Relaxed structures: TiO2

One point defect at a time was put into TiO2: Ti vacancy; N interstitial. The perfect cell has 24 atoms. Its lattice was held, and the atoms relaxed.

A neutral N interstitial in TiO2 (P42/mnm), 24-atom cell, spin-polarized, relaxed in PBE (VASP):
25
Lattice="-4.6466 4.6466 0 -4.6466 -4.6466 0 4.6466 0 5.9353" pbc="T T T"
O -5.545 -3.687 0.005
Ti -2.423 -2.311 0.069
N -3.589 1.546 0.945
O -3.235 -3.243 1.477
O -6.109 -1.446 1.494
O -1.426 -1.404 1.456
Ti 0.009 -0.101 1.529
Ti -4.715 0.022 1.533
O -2.988 0.943 1.953
O 0.949 -0.949 2.917
O -5.562 0.906 2.945
Ti -2.438 -2.33 2.97
O -0.767 0.975 2.987
O -3.875 -1.061 3.056
Ti -2.159 2.474 3.129
O -1.4 -1.385 4.291
O 1.489 1.379 4.432
O -3.233 1.48 4.425
Ti -4.562 0.078 4.486
Ti 0.004 0.108 4.504
O -1.406 3.279 4.562
Ti -2.09 -2.202 5.821
O -1.087 0.798 5.825
O 0.843 -0.96 5.932
O -3.675 -0.786 5.898
